Relaxed structures: GaAlN2

The crystal structure of GaAlN2 was changed from P-4m2 to P3m1 or I-42d. The composition was held, and the atoms and the lattice relaxed within each structure's symmetry.

GaAlN2 (P3m1), relaxed in r2SCAN (VASP):
{"group": "P3m1", "cell": {"a": 3.145, "c": 5.096}, "sites": [["Al", "1b", "1/3", "2/3", 0.4979], ["Ga", "1a", 0, 0, 0.9998], ["N", "1a", 0, 0, 0.3855], ["N", "1b", "1/3", "2/3", 0.8691]]}
